Relaxed structures: TiNb3C2N2

Films of TiNb3C2N2 with (100) faces were cut to different thicknesses. Each has the bulk's composition, and bare surfaces. Indices refer to the conventional cell of the ordered crystal (I4/mmm). On the tetragonal axes of the simpler crystal in which Ti and Nb aren't told apart, (100) is of the type {110}. The in-plane lattice was held at the bulk's, and all atoms relaxed.

TiNb3C2N2 (I4/mmm), relaxed in PBEsol:
{"group": "I4/mmm", "cell": {"a": 4.38, "c": 8.75}, "sites": [["C", "4e", 0, 0, 0.2557], ["N", "4c", 0, 0.5, 0], ["Nb", "2a", 0, 0, 0], ["Nb", "4d", 0, 0.5, 0.25], ["Ti", "2b", 0, 0, 0.5]]}

The (100) surface of TiNb3C2N2 (I4/mmm), 4.4 Å film, relaxed in r2SCAN:
16
Lattice="8.8142 0 0 0 4.4099 0 0 0 15.1899" pbc="T T F"
N 0 0 6.385
C 2.177 2.205 6.426
C 6.638 2.205 6.426
Nb 2.091 0 6.593
N 4.407 0 6.566
Nb 6.723 0 6.593
Ti 0 2.205 6.608
Nb 4.407 2.205 6.649
Nb 0 0 8.541
Ti 4.407 0 8.582
N 0 2.205 8.624
Nb 2.316 2.205 8.597
Nb 6.499 2.205 8.597
C 2.23 0 8.764
C 6.584 0 8.764
N 4.407 2.205 8.805

The (100) surface of TiNb3C2N2 (I4/mmm), 4.4 Å film, relaxed in PBEsol:
16
Lattice="8.7499 0 0 0 4.38 0 0 0 15.1899" pbc="T T F"
N 0 0 6.448
C 2.157 2.19 6.461
C 6.593 2.19 6.461
Nb 2.13 0 6.585
N 4.375 0 6.56
Nb 6.62 0 6.585
Ti 0 2.19 6.608
Nb 4.375 2.19 6.634
Nb 0 0 8.556
Ti 4.375 0 8.582
N 0 2.19 8.629
Nb 2.245 2.19 8.605
Nb 6.505 2.19 8.605
C 2.218 0 8.729
C 6.532 0 8.729
N 4.375 2.19 8.741

The (100) surface of TiNb3C2N2 (I4/mmm), 6.6 Å film, relaxed in r2SCAN:
24
Lattice="8.8142 0 0 0 4.4099 0 0 0 17.3799" pbc="T T F"
C 2.176 2.205 6.35
C 6.639 2.205 6.35
N 0 0 6.459
N 4.407 0 6.497
Nb 2.171 0 6.624
Nb 6.643 0 6.624
Ti 0 2.205 6.655
Nb 4.407 2.205 6.675
Nb 0 0 8.69
C 2.241 0 8.69
Ti 4.407 0 8.69
C 6.573 0 8.69
N 0 2.205 8.69
Nb 2.179 2.205 8.69
N 4.407 2.205 8.69
Nb 6.635 2.205 8.69
Ti 0 2.205 10.725
Nb 4.407 2.205 10.705
Nb 2.171 0 10.756
Nb 6.643 0 10.756
N 0 0 10.921
N 4.407 0 10.883
C 2.176 2.205 11.03
C 6.639 2.205 11.03

The (100) surface of TiNb3C2N2 (I4/mmm), 6.6 Å film, relaxed in PBEsol:
24
Lattice="8.7499 0 0 0 4.38 0 0 0 17.3799" pbc="T T F"
C 2.159 2.19 6.369
C 6.591 2.19 6.369
N 0 0 6.468
N 4.375 0 6.5
Nb 2.16 0 6.632
Nb 6.59 0 6.632
Ti 0 2.19 6.669
Nb 4.375 2.19 6.683
Nb 0 0 8.69
C 2.224 0 8.69
Ti 4.375 0 8.69
C 6.526 0 8.69
N 0 2.19 8.69
Nb 2.164 2.19 8.69
N 4.375 2.19 8.69
Nb 6.586 2.19 8.69
Nb 2.16 0 10.748
Nb 6.59 0 10.748
Ti 0 2.19 10.711
Nb 4.375 2.19 10.697
N 0 0 10.912
N 4.375 0 10.88
C 2.159 2.19 11.011
C 6.591 2.19 11.011

The (100) surface of TiNb3C2N2 (I4/mmm), 8.8 Å film, relaxed in r2SCAN:
32
Lattice="8.8142 0 0 0 4.4099 0 0 0 19.5698" pbc="T T F"
C 2.171 2.205 6.324
C 6.643 2.205 6.324
N 4.407 0 6.544
N 0 0 6.573
Nb 2.195 0 6.594
Nb 6.619 0 6.594
Ti 0 2.205 6.643
Nb 4.407 2.205 6.633
C 2.245 0 8.625
C 6.569 0 8.625
N 4.407 2.205 8.623
Ti 4.407 0 8.739
N 0 2.205 8.662
Nb 2.174 2.205 8.729
Nb 6.64 2.205 8.729
Nb 0 0 8.775
Nb 2.233 0 10.841
Nb 6.581 0 10.841
Ti 0 2.205 10.83
Nb 4.407 2.205 10.795
N 0 0 10.947
N 4.407 0 10.908
C 2.162 2.205 10.945
C 6.652 2.205 10.945
Nb 0 0 12.937
Ti 4.407 0 12.927
N 0 2.205 13.026
Nb 2.212 2.205 12.976
N 4.407 2.205 12.996
Nb 6.602 2.205 12.976
C 2.236 0 13.245
C 6.578 0 13.245

The (100) surface of TiNb3C2N2 (I4/mmm), 8.8 Å film, relaxed in PBEsol:
32
Lattice="8.7499 0 0 0 4.38 0 0 0 19.5698" pbc="T T F"
C 2.158 2.19 6.35
C 6.592 2.19 6.35
N 0 0 6.573
Nb 2.176 0 6.611
N 4.375 0 6.556
Nb 6.574 0 6.611
Ti 0 2.19 6.665
Nb 4.375 2.19 6.652
C 2.228 0 8.644
C 6.522 0 8.644
N 4.375 2.19 8.645
Ti 4.375 0 8.738
N 0 2.19 8.682
Nb 2.163 2.19 8.728
Nb 6.586 2.19 8.728
Nb 0 0 8.76
Nb 2.211 0 10.842
Nb 6.538 0 10.842
Ti 0 2.19 10.832
Nb 4.375 2.19 10.81
N 0 0 10.924
N 4.375 0 10.888
C 2.147 2.19 10.926
C 6.603 2.19 10.926
Nb 0 0 12.918
Ti 4.375 0 12.904
N 0 2.19 13.014
Nb 2.199 2.19 12.959
N 4.375 2.19 12.997
Nb 6.551 2.19 12.959
C 2.217 0 13.22
C 6.533 0 13.22

The (100) surface of TiNb3C2N2 (I4/mmm), 10.9 Å film, relaxed in r2SCAN:
40
Lattice="8.8142 0 0 0 4.4099 0 0 0 21.7597" pbc="T T F"
C 2.189 2.205 6.332
C 6.626 2.205 6.332
N 0 0 6.439
N 4.407 0 6.519
Nb 2.138 0 6.586
Nb 6.676 0 6.586
Ti 0 2.205 6.631
Nb 4.407 2.205 6.647
Nb 0 0 8.664
C 2.24 0 8.659
Ti 4.407 0 8.67
C 6.574 0 8.659
N 0 2.205 8.683
Nb 2.2 2.205 8.694
N 4.407 2.205 8.704
Nb 6.614 2.205 8.694
N 0 0 10.88
Nb 2.207 0 10.88
N 4.407 0 10.88
Nb 6.608 0 10.88
Ti 0 2.205 10.88
C 2.156 2.205 10.88
Nb 4.407 2.205 10.88
C 6.659 2.205 10.88
Nb 0 0 13.095
C 2.24 0 13.101
Ti 4.407 0 13.089
C 6.574 0 13.101
N 0 2.205 13.076
Nb 2.2 2.205 13.066
N 4.407 2.205 13.055
Nb 6.614 2.205 13.066
Ti 0 2.205 15.129
Nb 4.407 2.205 15.113
Nb 2.138 0 15.173
N 4.407 0 15.241
Nb 6.676 0 15.173
N 0 0 15.321
C 2.189 2.205 15.428
C 6.626 2.205 15.428

The (100) surface of TiNb3C2N2 (I4/mmm), 10.9 Å film, relaxed in PBEsol:
40
Lattice="8.7499 0 0 0 4.38 0 0 0 21.7597" pbc="T T F"
C 2.171 2.19 6.365
C 6.579 2.19 6.365
N 0 0 6.469
N 4.375 0 6.531
Nb 2.137 0 6.611
Nb 6.613 0 6.611
Ti 0 2.19 6.663
Nb 4.375 2.19 6.674
Nb 0 0 8.684
C 2.223 0 8.675
Ti 4.375 0 8.692
C 6.527 0 8.675
N 0 2.19 8.703
Nb 2.182 2.19 8.706
N 4.375 2.19 8.718
Nb 6.568 2.19 8.706
N 0 0 10.88
Nb 2.19 0 10.88
N 4.375 0 10.88
Nb 6.56 0 10.88
Ti 0 2.19 10.88
C 2.142 2.19 10.88
Nb 4.375 2.19 10.88
C 6.608 2.19 10.88
N 4.375 2.19 13.042
Nb 0 0 13.075
C 2.223 0 13.084
Ti 4.375 0 13.068
C 6.527 0 13.084
N 0 2.19 13.056
Nb 2.182 2.19 13.053
Nb 6.568 2.19 13.053
Nb 2.137 0 15.148
Nb 6.613 0 15.148
Ti 0 2.19 15.097
Nb 4.375 2.19 15.085
N 4.375 0 15.228
N 0 0 15.291
C 2.171 2.19 15.395
C 6.579 2.19 15.395
